TiIrO4 (P-421m)

The starting structure is that of IrO2 (P4_2/mnm), with 1/2 of the Ir replaced by Ti in one ordered arrangement.

Structure relaxed by r2SCAN in the program VASP. Relaxed separately: the machine-learned potential PET-OMat-S.

Computing times, on virtual CPUs of a shared server
Method | k-points | One run
r2SCAN (VASP) | 7×7×5 | not given
r2SCAN (GPAW) | 7×7×5 | 2.4 min on 8 CPUs
TPSS (Quantum ESPRESSO) | 7×7×5 | not given
HSE06 (VASP) | 4×4×3 | not given
PET-OMat-S | n/a | under 1 s on 1 CPU
One run is the wall time to compute the 12-atom cell from scratch, at fixed geometry with those k-points, plus any analysis of its bands, orbitals and charges, which differs between methods.

The density of states is a broadened average over interpolated bands, and can be 20% or more from the value at the Fermi level itself.

The crystal is tetragonal (P-421m). Its primitive cell in fractional coordinates:
a, b, c = 4.603, 4.603, 6.042 Å; α, β, γ = 90°, 90°, 90°
O 0.2002 0.7002 0.6219
O 0.3015 0.1985 0.8663
O 0.7998 0.2998 0.6219
O 0.6985 0.8015 0.8663
O 0.1985 0.6985 0.1337
O 0.2998 0.2002 0.3781
O 0.8015 0.3015 0.1337
O 0.7002 0.7998 0.3781
Ti 0.5 0 0.6129
Ti 0 0.5 0.3871
Ir 0 0.5 0.881
Ir 0.5 0 0.119

Method | Formation energy (eV/atom) | Volume per atom (Å³) | Bulk modulus (GPa) | Density of states within 0.4 eV of E_F (states/eV per atom)
r2SCAN | −2.093 | 10.67 | n/a | 0.35
PET-OMat-S | n/a | 10.90 | 235 | n/a

It has no band gap in r2SCAN, and the states at the Fermi level are mainly Ir d and O p.

At 0 K, PET-OMat-S finds it unstable, with imaginary vibration in a supercell of 48 atoms (down to 82i cm⁻¹).